Hf3S2Se2Te2 (C2)

The starting structure is that of HfSe2 (P-3m1), with 1/3 of the Se replaced by Te and 1/3 of the Se replaced by S in one ordered arrangement.

The geometry is from HSE06+D3 (VASP, 450 eV cutoff) under symmetry constraints. Values from r2SCAN+D3(BJ) (VASP) follow a separate relaxation.

Computing times, on virtual CPUs of a shared Intel Xeon server
Method | k-points | One run
HSE06+D3 (VASP) | 3×3×3 | not given
r2SCAN+D3(BJ) (VASP) | 4×4×4 | not given
GLLB-SC (GPAW) | 4×4×4 | 1.9 min on 2 CPUs
mBEEF (VASP) | 4×4×4 | not given
HSE12s (VASP) | 3×3×2 | not given
One run is the wall time to compute the 9-atom cell from scratch, at fixed geometry with those k-points, plus any analysis of its bands, orbitals and charges, which differs between methods. Semilocal runs correct the energies, forces and stresses of HSE06+D3 (VASP) for a coarse k-mesh, and a single run's time leaves them out.

Spin-orbit coupling is left out of the properties listed below, though the crystal holds Te. The formation energy's elemental references include the S8 molecule. HSE06+D3 (VASP): In tests on layered crystals, this functional mostly had a layer's own lattice within 1%, but put the layers 2 to 3% too far apart. The HSE06+D3 k-mesh is coarse, which can put its gap about 0.05 eV off.

Property | HSE06+D3 | r2SCAN+D3(BJ)
Band gap (eV) | 0.82 | 0.54
Formation energy (eV/atom) | n/a | −1.467
Volume per atom (Å³) | 27.00 | 26.80

In HSE06+D3 the gap is indirect; the valence edge is mainly Te p and Se p. Rev-vdW-DF2 in the program VASP disagrees on the band gap, giving 0.11 eV. LDA in the program GPAW disagrees on the band gap, giving 0.12 eV.

At 0 K, the machine-learned potential PET-MAD-S 1.6+D3(BJ) finds no imaginary vibration in a supercell of 72 atoms.

The crystal is monoclinic (C2). Its primitive cell in JSON:
{"lattice_angstrom": [[3.2595, -5.6424, -0.0995], [3.2595, 5.6424, -0.0995], [-0.1875, 0.0, 6.6132]], "species": ["S", "S", "Se", "Se", "Te", "Te", "Hf", "Hf", "Hf"], "fractional": [[0.9816, 0.652, 0.7949], [0.348, 0.0184, 0.2051], [0.017, 0.3449, 0.2336], [0.6551, 0.983, 0.7664], [0.32, 0.3222, 0.7223], [0.6778, 0.68, 0.2777], [0.0037, 0.9963, 0.0], [0.6717, 0.3283, 0.0], [0.3251, 0.6749, 0.0]]}